Relaxed structures: Y2CuAs2

The outermost plane of Cu on both faces of a (11-20) film of Y2CuAs2 was replaced by Li, Ag or Au. The film has 40 atoms in its cell. They relaxed, at the in-plane lattice that an earlier step gave it.

A (11-20) film of Y2CuAs2, about 8 Å thick (on the ordered crystal's own axes), relaxed in PBEsol:
40
Lattice="14.0917 0 0 0 7.0633 0 0 0 19.1108" pbc="T T F"
As 10.569 0.948 6.44
As 0 3.532 6.371
As 7.046 3.532 6.371
As 3.523 6.116 6.44
Cu 10.569 3.331 6.455
Cu 3.523 3.732 6.455
Y 1.653 1.292 6.696
Y 5.393 1.292 6.696
Y 8.699 5.771 6.696
Y 12.439 5.771 6.696
Y 8.627 2.317 8.426
Y 12.511 2.317 8.426
Y 1.581 4.747 8.426
Y 5.465 4.747 8.426
As 0 0 8.548
As 7.046 0 8.548
As 3.523 2.404 8.535
As 10.569 4.659 8.535
Cu 3.523 0.047 8.586
Cu 10.569 7.016 8.586
Cu 10.569 3.484 10.525
Cu 3.523 3.579 10.525
As 10.569 1.127 10.575
As 0 3.532 10.563
As 7.046 3.532 10.563
As 3.523 5.936 10.575
Y 1.581 1.215 10.684
Y 5.465 1.215 10.684
Y 8.627 5.848 10.684
Y 12.511 5.848 10.684
Y 8.699 2.239 12.415
Y 12.439 2.239 12.415
Y 1.653 4.824 12.415
Y 5.393 4.824 12.415
As 0 0 12.74
As 7.046 0 12.74
Cu 3.523 0.201 12.656
As 3.523 2.584 12.671
As 10.569 4.479 12.671
Cu 10.569 6.863 12.656

A (11-20) film of Y2CuAs2, about 8 Å thick (on the ordered crystal's own axes), relaxed in r2SCAN:
40
Lattice="14.0917 0 0 0 7.0633 0 0 0 19.1108" pbc="T T F"
Cu 10.569 3.423 6.283
As 0 3.532 6.339
As 7.046 3.532 6.339
Cu 3.523 3.64 6.283
As 10.569 0.994 6.402
As 3.523 6.069 6.402
Y 1.706 1.316 6.578
Y 5.34 1.316 6.578
Y 8.752 5.747 6.578
Y 12.386 5.747 6.578
Y 8.639 2.333 8.39
Y 12.499 2.333 8.39
Y 1.593 4.73 8.39
Y 5.453 4.73 8.39
As 0 0 8.493
Cu 3.523 0.039 8.54
As 7.046 0 8.493
Cu 10.569 7.024 8.54
As 3.523 2.397 8.56
As 10.569 4.666 8.56
As 10.569 1.134 10.551
As 0 3.532 10.618
As 7.046 3.532 10.618
Cu 10.569 3.493 10.571
Cu 3.523 3.571 10.571
As 3.523 5.929 10.551
Y 1.593 1.198 10.721
Y 5.453 1.198 10.721
Y 8.639 5.865 10.721
Y 12.499 5.865 10.721
Y 8.752 2.215 12.533
Y 12.386 2.215 12.533
Y 1.706 4.848 12.533
Y 5.34 4.848 12.533
As 3.523 2.538 12.709
As 10.569 4.526 12.709
As 0 0 12.772
As 7.046 0 12.772
Cu 3.523 0.108 12.827
Cu 10.569 6.955 12.827

A (11-20) film of Y2CuAs2, about 8 Å thick (on the ordered crystal's own axes), with Li for the outermost Cu, relaxed in PBEsol:
40
Lattice="14.0917 0 0 0 7.0633 0 0 0 19.3692" pbc="T T F"
Li 10.569 3.157 5.952
Li 3.523 3.906 5.952
As 0 3.532 6.433
As 7.046 3.532 6.433
As 10.569 0.824 6.637
As 3.523 6.239 6.637
Y 1.561 1.246 6.935
Y 5.485 1.246 6.935
Y 8.607 5.818 6.935
Y 12.531 5.818 6.935
Y 8.648 2.286 8.543
Y 12.49 2.286 8.543
As 3.523 2.489 8.524
As 10.569 4.574 8.524
Y 1.602 4.778 8.543
Y 5.444 4.778 8.543
As 0 0 8.806
As 7.046 0 8.806
Cu 3.523 0.106 8.814
Cu 10.569 6.957 8.814
Cu 10.569 3.426 10.555
As 0 3.532 10.564
As 7.046 3.532 10.564
Cu 3.523 3.638 10.555
As 10.569 1.042 10.845
Y 1.602 1.246 10.827
Y 5.444 1.246 10.827
Y 8.648 5.817 10.827
Y 12.49 5.817 10.827
As 3.523 6.021 10.845
Y 8.607 2.286 12.434
Y 12.531 2.286 12.434
Y 1.561 4.777 12.434
Y 5.485 4.777 12.434
As 3.523 2.707 12.732
As 10.569 4.356 12.732
As 0 0 12.937
As 7.046 0 12.937
Li 3.523 0.374 13.418
Li 10.569 6.689 13.418

A (11-20) film of Y2CuAs2, about 8 Å thick (on the ordered crystal's own axes), with Li for the outermost Cu, relaxed in r2SCAN:
40
Lattice="14.0917 0 0 0 7.0633 0 0 0 19.3692" pbc="T T F"
Li 10.569 3.125 5.825
Li 3.523 3.938 5.825
As 0 3.532 6.369
As 7.046 3.532 6.369
As 10.569 0.831 6.589
As 3.523 6.233 6.589
Y 1.57 1.245 6.883
Y 5.476 1.245 6.883
Y 8.616 5.818 6.883
Y 12.521 5.818 6.883
Y 8.644 2.304 8.525
Y 12.494 2.304 8.525
As 3.523 2.473 8.526
As 10.569 4.59 8.526
Y 1.598 4.76 8.525
Y 5.448 4.76 8.525
As 0 0 8.776
As 7.046 0 8.776
Cu 3.523 0.083 8.792
Cu 10.569 6.981 8.792
Cu 10.569 3.449 10.577
As 0 3.532 10.594
As 7.046 3.532 10.594
Cu 3.523 3.614 10.577
As 10.569 1.058 10.843
Y 1.598 1.228 10.844
Y 5.448 1.228 10.844
Y 8.644 5.835 10.844
Y 12.494 5.835 10.844
As 3.523 6.005 10.843
Y 8.616 2.286 12.487
Y 12.521 2.286 12.487
Y 1.57 4.777 12.487
Y 5.476 4.777 12.487
As 3.523 2.701 12.78
As 10.569 4.362 12.78
As 0 0 13
As 7.046 0 13
Li 3.523 0.406 13.544
Li 10.569 6.657 13.544

A (11-20) film of Y2CuAs2, about 8 Å thick (on the ordered crystal's own axes), with Ag for the outermost Cu, relaxed in PBEsol:
40
Lattice="14.0917 0 0 0 7.0633 0 0 0 19.3692" pbc="T T F"
Ag 10.569 3.381 6.215
Ag 3.523 3.682 6.215
As 10.569 0.838 6.52
As 0 3.532 6.483
As 7.046 3.532 6.483
As 3.523 6.226 6.52
Y 1.64 1.288 6.839
Y 5.406 1.288 6.839
Y 8.686 5.776 6.839
Y 12.451 5.776 6.839
Y 8.651 2.325 8.52
Y 12.486 2.325 8.52
Y 1.605 4.739 8.52
Y 5.441 4.739 8.52
As 0 0 8.709
Cu 3.523 0.027 8.713
As 7.046 0 8.709
As 3.523 2.365 8.7
As 10.569 4.698 8.7
Cu 10.569 7.037 8.713
As 10.569 1.167 10.669
As 0 3.532 10.66
As 7.046 3.532 10.66
Cu 10.569 3.505 10.656
Cu 3.523 3.558 10.656
As 3.523 5.897 10.669
Y 1.605 1.207 10.849
Y 5.441 1.207 10.849
Y 8.651 5.856 10.849
Y 12.486 5.856 10.849
Y 8.686 2.244 12.53
Y 12.451 2.244 12.53
Y 1.64 4.82 12.53
Y 5.406 4.82 12.53
As 3.523 2.694 12.849
As 10.569 4.369 12.849
As 0 0 12.886
As 7.046 0 12.886
Ag 3.523 0.151 13.154
Ag 10.569 6.913 13.154

A (11-20) film of Y2CuAs2, about 8 Å thick (on the ordered crystal's own axes), with Ag for the outermost Cu, relaxed in r2SCAN:
40
Lattice="14.0917 0 0 0 7.0633 0 0 0 19.3692" pbc="T T F"
Ag 10.569 3.477 5.868
Ag 3.523 3.586 5.868
As 10.569 0.903 6.501
As 0 3.532 6.461
As 7.046 3.532 6.461
As 3.523 6.16 6.501
Y 1.705 1.317 6.71
Y 5.341 1.317 6.71
Y 8.75 5.747 6.71
Y 12.387 5.747 6.71
Y 8.67 2.341 8.461
Y 12.468 2.341 8.461
Y 1.624 4.722 8.461
Y 5.422 4.722 8.461
As 0 0 8.642
As 7.046 0 8.642
Cu 3.523 0.019 8.676
As 3.523 2.364 8.715
As 10.569 4.7 8.715
Cu 10.569 7.044 8.676
As 10.569 1.168 10.654
As 0 3.532 10.727
As 7.046 3.532 10.727
Cu 10.569 3.512 10.693
Cu 3.523 3.551 10.693
As 3.523 5.895 10.654
Y 1.624 1.19 10.908
Y 5.422 1.19 10.908
Y 8.67 5.873 10.908
Y 12.468 5.873 10.908
Y 8.75 2.215 12.659
Y 12.387 2.215 12.659
Y 1.705 4.848 12.659
Y 5.341 4.848 12.659
As 0 0 12.908
As 7.046 0 12.908
As 3.523 2.628 12.869
As 10.569 4.435 12.869
Ag 3.523 0.055 13.502
Ag 10.569 7.009 13.502

A (11-20) film of Y2CuAs2, about 8 Å thick (on the ordered crystal's own axes), with Au for the outermost Cu, relaxed in PBEsol:
40
Lattice="14.0917 0 0 0 7.0633 0 0 0 19.3692" pbc="T T F"
Au 10.569 3.479 6.174
Au 3.523 3.585 6.174
As 10.569 0.877 6.454
As 0 3.532 6.512
As 7.046 3.532 6.512
As 3.523 6.187 6.454
Y 1.72 1.346 6.752
Y 5.326 1.346 6.752
Y 8.766 5.717 6.752
Y 12.372 5.717 6.752
Y 8.672 2.348 8.48
Y 12.466 2.348 8.48
Y 1.626 4.715 8.48
Y 5.42 4.715 8.48
Cu 10.569 0.002 8.633
Cu 3.523 7.062 8.633
As 0 0 8.655
As 7.046 0 8.655
As 3.523 2.322 8.797
As 10.569 4.741 8.797
As 10.569 1.21 10.573
As 3.523 5.854 10.573
As 0 3.532 10.714
Cu 3.523 3.53 10.737
As 7.046 3.532 10.714
Cu 10.569 3.533 10.737
Y 1.626 1.183 10.889
Y 5.42 1.183 10.889
Y 8.672 5.88 10.889
Y 12.466 5.88 10.889
Y 8.766 2.185 12.617
Y 12.372 2.185 12.617
Y 1.72 4.878 12.617
Y 5.326 4.878 12.617
As 0 0 12.858
As 7.046 0 12.858
As 3.523 2.655 12.915
As 10.569 4.408 12.915
Au 3.523 0.053 13.196
Au 10.569 7.01 13.196
